Relaxed structures: ScGeBiTe4

Biaxial strain was applied to a sheet of ScGeBiTe4 in its plane. Positive strain is tensile. Only the atoms relaxed in the strained cells.

A sheet of ScGeBiTe4, relaxed in vdW-DF2 (VASP):
7
Lattice="-4.437 0 0 2.2185 -3.8425 0 0 0 23.8221" pbc="T T F"
Te 0 0 6.363
Bi 0 -2.562 8.166
Te -2.218 -1.281 10.41
Ge 0 0 12.167
Te 0 -2.562 14.065
Sc -2.218 -1.281 15.986
Te 0 0 17.411

A sheet of ScGeBiTe4, +0.75% biaxial strain in its plane, relaxed in HSE06 (VASP):
7
Lattice="-4.2834 0 0 2.1417 -3.7095 0 0 0 23.8221" pbc="T T F"
Te 0 0 6.651
Bi 0 -2.473 8.387
Te -2.142 -1.237 10.51
Ge 0 0 12.149
Te 0 -2.473 13.894
Sc -2.142 -1.237 15.774
Te 0 0 17.203

A sheet of ScGeBiTe4, +0.75% biaxial strain in its plane, relaxed in PBEsol (VASP):
7
Lattice="-4.2371 0 0 2.1185 -3.6694 0 0 0 23.8221" pbc="T T F"
Te 0 0 6.653
Bi 0 -2.446 8.419
Te -2.119 -1.223 10.535
Ge 0 0 12.157
Te 0 -2.446 13.89
Sc -2.119 -1.223 15.739
Te 0 0 17.176

A sheet of ScGeBiTe4, +0.75% biaxial strain in its plane, relaxed in r2SCAN (VASP):
7
Lattice="-4.3006 0 0 2.1503 -3.7245 0 0 0 23.8221" pbc="T T F"
Te 0 0 6.618
Bi 0 -2.483 8.369
Te -2.15 -1.241 10.508
Ge 0 0 12.15
Te 0 -2.483 13.907
Sc -2.15 -1.241 15.793
Te 0 0 17.222

A sheet of ScGeBiTe4, +0.75% biaxial strain in its plane, relaxed in vdW-DF2 (VASP):
7
Lattice="-4.4695 0 0 2.2347 -3.8707 0 0 0 23.8221" pbc="T T F"
Te 0 0 6.4
Bi 0 -2.58 8.188
Te -2.235 -1.29 10.418
Ge 0 0 12.165
Te 0 -2.58 14.055
Sc -2.235 -1.29 15.967
Te 0 0 17.374

A sheet of ScGeBiTe4, +1.5% biaxial strain in its plane, relaxed in vdW-DF2 (VASP):
7
Lattice="-4.5028 0 0 2.2514 -3.8995 0 0 0 23.8221" pbc="T T F"
Te 0 0 6.435
Bi 0 -2.6 8.208
Te -2.251 -1.3 10.427
Ge 0 0 12.163
Te 0 -2.6 14.047
Sc -2.251 -1.3 15.951
Te 0 0 17.338

A sheet of ScGeBiTe4, +3% biaxial strain in its plane, relaxed in HSE06 (VASP):
7
Lattice="-4.379 0 0 2.1895 -3.7923 0 0 0 23.8221" pbc="T T F"
Te 0 0 6.768
Bi 0 -2.528 8.457
Te -2.19 -1.264 10.538
Ge 0 0 12.143
Te 0 -2.528 13.865
Sc -2.19 -1.264 15.713
Te 0 0 17.084

A sheet of ScGeBiTe4, +3% biaxial strain in its plane, relaxed in PBEsol (VASP):
7
Lattice="-4.3317 0 0 2.1659 -3.7514 0 0 0 23.8221" pbc="T T F"
Te 0 0 6.774
Bi 0 -2.501 8.492
Te -2.166 -1.25 10.565
Ge 0 0 12.15
Te 0 -2.501 13.859
Sc -2.166 -1.25 15.676
Te 0 0 17.052

A sheet of ScGeBiTe4, +3% biaxial strain in its plane, relaxed in r2SCAN (VASP):
7
Lattice="-4.3967 0 0 2.1983 -3.8076 0 0 0 23.8221" pbc="T T F"
Te 0 0 6.733
Bi 0 -2.538 8.438
Te -2.198 -1.269 10.534
Ge 0 0 12.143
Te 0 -2.538 13.877
Sc -2.198 -1.269 15.736
Te 0 0 17.107

A sheet of ScGeBiTe4, +3% biaxial strain in its plane, relaxed in vdW-DF2 (VASP):
7
Lattice="-4.5693 0 0 2.2847 -3.9571 0 0 0 23.8221" pbc="T T F"
Te 0 0 6.51
Bi 0 -2.638 8.252
Te -2.285 -1.319 10.445
Ge 0 0 12.158
Te 0 -2.638 14.028
Sc -2.285 -1.319 15.915
Te 0 0 17.262
